Computed properties of Na4CdTl3 (P-4m2)

Na4CdTl3 was built from Na4AgTl3 (P-4m2; itself made from NaTl by substitution) by replacing Ag by Cd.

Structure relaxed by PBE in the program VASP. Relaxed separately: the machine-learned potential PET-OMAD-S.

Computing times, on virtual CPUs of a shared server
Method | k-points | One run
PBE (VASP) | 7×7×5 | 3.6 min on 1 CPU
PET-OMAD-S | n/a | under 1 s on 1 CPU
One run is the wall time to compute the 8-atom cell from scratch, at fixed geometry with those k-points, plus any analysis of its bands, orbitals and charges, which differs between methods.

The density of states is a broadened average over interpolated bands, and can be 20% or more from the value at the Fermi level itself.

The crystal is tetragonal, P-4m2 (No. 115), with a = 5.338 Å, c = 7.669 Å. Its sites are Na 1a (0, 0, 0), 2g (1/2, 0, 0.252), 1c (1/2, 1/2, 1/2); Cd 1d (0, 0, 1/2); Tl 2g (0, 1/2, 0.255), 1b (1/2, 1/2, 0).

At 0 K, local-orbital PBEsol in the program SIESTA finds no imaginary vibration at the zone centre.

Formation energy (eV/atom): PBE gives −0.130, PET-OMAD-S gives −0.127
Volume per atom (Å³): PBE gives 27.31, PET-OMAD-S gives 25.10
Bulk modulus (GPa): PET-OMAD-S gives 23
Density of states at E_F (states/eV per atom): PBE gives 0.28
Highest phonon at Γ (cm⁻¹): PET-OMAD-S gives 177

It has no band gap in PBE, and the states at the Fermi level are mainly Tl p.